Relaxed structures: HfTiNbPd

Films of HfTiNbPd with (110) faces were cut to different thicknesses. Each has the bulk's composition, and bare surfaces. The in-plane lattice was held at the bulk's, and all atoms relaxed.

HfTiNbPd (P4mm), relaxed in PBEsol:
{"group": "P4mm", "cell": {"a": 3.246, "c": 6.522}, "sites": [["Hf", "1a", 0, 0, 0.9989], ["Nb", "1b", 0.5, 0.5, 0.2669], ["Pd", "1b", 0.5, 0.5, 0.7451], ["Ti", "1a", 0, 0, 0.5018]]}

HfTiNbPd (P4mm), relaxed in r2SCAN+D3(BJ)-ATM:
{"group": "P4mm", "cell": {"a": 3.257, "c": 6.586}, "sites": [["Hf", "1a", 0, 0, 0.9984], ["Nb", "1b", 0.5, 0.5, 0.2665], ["Pd", "1b", 0.5, 0.5, 0.7453], ["Ti", "1a", 0, 0, 0.5025]]}

The (110) surface of HfTiNbPd (P4mm), 4.6 Å film, relaxed in r2SCAN:
8
Lattice="6.6089 0 0 0 4.6208 0 0 0 15.2949" pbc="T T F"
Hf 0.099 2.31 6.408
Ti 3.236 2.31 6.442
Pd 1.679 0 6.73
Nb 4.816 0 6.873
Nb 4.816 2.31 8.421
Pd 1.679 2.31 8.565
Hf 0.099 0 8.887
Ti 3.236 0 8.853

The (110) surface of HfTiNbPd (P4mm), 4.6 Å film, relaxed in PBEsol:
8
Lattice="6.5223 0 0 0 4.5898 0 0 0 15.2949" pbc="T T F"
Hf 0.062 2.295 6.395
Ti 3.22 2.295 6.475
Pd 1.641 0 6.742
Nb 4.777 0 6.84
Nb 4.777 2.295 8.455
Pd 1.641 2.295 8.553
Ti 3.22 0 8.82
Hf 0.062 0 8.9

The (110) surface of HfTiNbPd (P4mm), 4.6 Å film, relaxed in r2SCAN+D3(BJ)-ATM:
8
Lattice="6.5864 0 0 0 4.6064 0 0 0 15.2949" pbc="T T F"
Hf 0.096 2.303 6.402
Ti 3.226 2.303 6.433
Pd 1.672 0 6.731
Nb 4.801 0 6.87
Nb 4.801 2.303 8.425
Pd 1.672 2.303 8.564
Hf 0.096 0 8.893
Ti 3.226 0 8.862

The (110) surface of HfTiNbPd (P4mm), 6.9 Å film, relaxed in r2SCAN:
12
Lattice="6.6089 0 0 0 4.6208 0 0 0 17.5899" pbc="T T F"
Hf 6.584 2.31 6.437
Nb 4.801 0 6.543
Pd 1.674 0 6.642
Ti 3.305 2.31 6.681
Hf 0.028 0 8.795
Ti 3.352 0 8.795
Pd 1.654 2.31 8.795
Nb 4.945 2.31 8.795
Pd 1.674 0 10.948
Ti 3.305 2.31 10.909
Nb 4.801 0 11.047
Hf 6.584 2.31 11.153

The (110) surface of HfTiNbPd (P4mm), 6.9 Å film, relaxed in PBEsol:
12
Lattice="6.5223 0 0 0 4.5898 0 0 0 17.5899" pbc="T T F"
Hf 6.503 2.295 6.438
Pd 1.65 0 6.648
Nb 4.734 0 6.573
Ti 3.263 2.295 6.68
Hf 0.025 0 8.795
Ti 3.302 0 8.795
Pd 1.635 2.295 8.795
Nb 4.884 2.295 8.795
Pd 1.65 0 10.942
Ti 3.263 2.295 10.909
Nb 4.734 0 11.017
Hf 6.503 2.295 11.152

The (110) surface of HfTiNbPd (P4mm), 6.9 Å film, relaxed in r2SCAN+D3(BJ)-ATM:
12
Lattice="6.5864 0 0 0 4.6064 0 0 0 17.5899" pbc="T T F"
Hf 6.563 2.303 6.432
Nb 4.783 0 6.546
Pd 1.669 0 6.644
Ti 3.291 2.303 6.681
Hf 0.028 0 8.795
Ti 3.34 0 8.795
Pd 1.649 2.303 8.795
Nb 4.93 2.303 8.795
Pd 1.669 0 10.946
Ti 3.291 2.303 10.908
Nb 4.783 0 11.044
Hf 6.563 2.303 11.157

The (110) surface of HfTiNbPd (P4mm), 9.2 Å film, relaxed in r2SCAN:
16
Lattice="6.6089 0 0 0 4.6208 0 0 0 19.8848" pbc="T T F"
Hf 6.607 2.31 6.42
Ti 3.309 2.31 6.536
Pd 1.688 0 6.649
Nb 4.822 0 6.688
Pd 1.667 2.31 8.697
Nb 4.869 2.31 8.716
Hf 0.047 0 8.807
Ti 3.259 0 8.845
Ti 3.259 2.31 11.04
Hf 0.047 2.31 11.078
Pd 1.667 0 11.187
Nb 4.869 0 11.169
Pd 1.688 2.31 13.236
Nb 4.822 2.31 13.197
Ti 3.309 0 13.349
Hf 6.607 0 13.465

The (110) surface of HfTiNbPd (P4mm), 9.2 Å film, relaxed in PBEsol:
16
Lattice="6.5223 0 0 0 4.5898 0 0 0 19.8848" pbc="T T F"
Hf 6.52 2.295 6.445
Ti 3.267 2.295 6.578
Pd 1.664 0 6.664
Nb 4.76 0 6.668
Pd 1.643 2.295 8.725
Nb 4.803 2.295 8.739
Hf 0.029 0 8.806
Ti 3.238 0 8.84
Ti 3.238 2.295 11.045
Nb 4.803 0 11.146
Hf 0.029 2.295 11.078
Pd 1.643 0 11.16
Pd 1.664 2.295 13.221
Nb 4.76 2.295 13.217
Ti 3.267 0 13.307
Hf 6.52 0 13.439

The (110) surface of HfTiNbPd (P4mm), 9.2 Å film, relaxed in r2SCAN+D3(BJ)-ATM:
16
Lattice="6.5864 0 0 0 4.6064 0 0 0 19.8848" pbc="T T F"
Hf 6.584 2.303 6.422
Ti 3.297 2.303 6.543
Pd 1.682 0 6.653
Nb 4.805 0 6.686
Pd 1.662 2.303 8.708
Nb 4.853 2.303 8.722
Hf 0.045 0 8.808
Ti 3.25 0 8.849
Ti 3.25 2.303 11.035
Hf 0.045 2.303 11.077
Pd 1.662 0 11.177
Nb 4.853 0 11.163
Pd 1.682 2.303 13.232
Nb 4.805 2.303 13.199
Ti 3.297 0 13.341
Hf 6.584 0 13.463

The (110) surface of HfTiNbPd (P4mm), 11.5 Å film, relaxed in r2SCAN:
20
Lattice="6.6089 0 0 0 4.6208 0 0 0 22.1798" pbc="T T F"
Hf 0.006 2.31 6.413
Pd 1.683 0 6.633
Nb 4.822 0 6.644
Ti 3.294 2.31 6.558
Pd 1.668 2.31 8.713
Nb 4.879 2.31 8.729
Hf 0.038 0 8.792
Ti 3.3 0 8.807
Pd 1.666 0 11.09
Nb 4.837 0 11.09
Ti 3.272 2.31 11.09
Hf 6.602 2.31 11.09
Hf 0.038 0 13.388
Ti 3.3 0 13.373
Pd 1.668 2.31 13.466
Nb 4.879 2.31 13.451
Pd 1.683 0 15.547
Nb 4.822 0 15.536
Ti 3.294 2.31 15.621
Hf 0.006 2.31 15.767

The (110) surface of HfTiNbPd (P4mm), 11.5 Å film, relaxed in PBEsol:
20
Lattice="6.5223 0 0 0 4.5898 0 0 0 22.1798" pbc="T T F"
Hf 0.009 2.295 6.434
Ti 3.25 2.295 6.579
Pd 1.661 0 6.656
Nb 4.761 0 6.675
Pd 1.649 2.295 8.729
Nb 4.814 2.295 8.735
Hf 0.032 0 8.809
Ti 3.26 0 8.822
Pd 1.643 0 11.09
Nb 4.766 0 11.09
Ti 3.233 2.295 11.09
Hf 6.511 2.295 11.09
Hf 0.032 0 13.371
Ti 3.26 0 13.358
Nb 4.814 2.295 13.445
Pd 1.649 2.295 13.45
Pd 1.661 0 15.524
Nb 4.761 0 15.505
Ti 3.25 2.295 15.601
Hf 0.009 2.295 15.746

The (110) surface of HfTiNbPd (P4mm), 11.5 Å film, relaxed in r2SCAN+D3(BJ)-ATM:
20
Lattice="6.5864 0 0 0 4.6064 0 0 0 22.1798" pbc="T T F"
Hf 0.005 2.303 6.416
Pd 1.678 0 6.642
Ti 3.282 2.303 6.565
Nb 4.805 0 6.652
Pd 1.664 2.303 8.724
Nb 4.862 2.303 8.735
Hf 0.037 0 8.798
Ti 3.288 0 8.816
Pd 1.662 0 11.09
Nb 4.821 0 11.09
Ti 3.261 2.303 11.09
Hf 6.58 2.303 11.09
Hf 0.037 0 13.382
Ti 3.288 0 13.364
Nb 4.862 2.303 13.445
Pd 1.664 2.303 13.455
Pd 1.678 0 15.538
Nb 4.805 0 15.528
Ti 3.282 2.303 15.615
Hf 0.005 2.303 15.763
